Relaxed structures: InGaAs2

In InGaAs2, a fraction x of the In atoms was replaced by Al. Every composition used one cell of 12 atoms with 3 of these sites, and the atoms and the lattice relaxed.

Al2InGa3As6 (P31m), relaxed in PBEsol:
{"group": "P31m", "cell": {"a": 6.999, "c": 6.661}, "sites": [["Al", "2b", "1/3", "2/3", 0.9992], ["As", "1a", 0, 0, 0.3951], ["As", "2b", "1/3", "2/3", 0.3707], ["As", "3c", 0, 0.3511, 0.8691], ["Ga", "3c", 0, 0.3381, 0.5004], ["In", "1a", 0, 0, 0.0008]]}
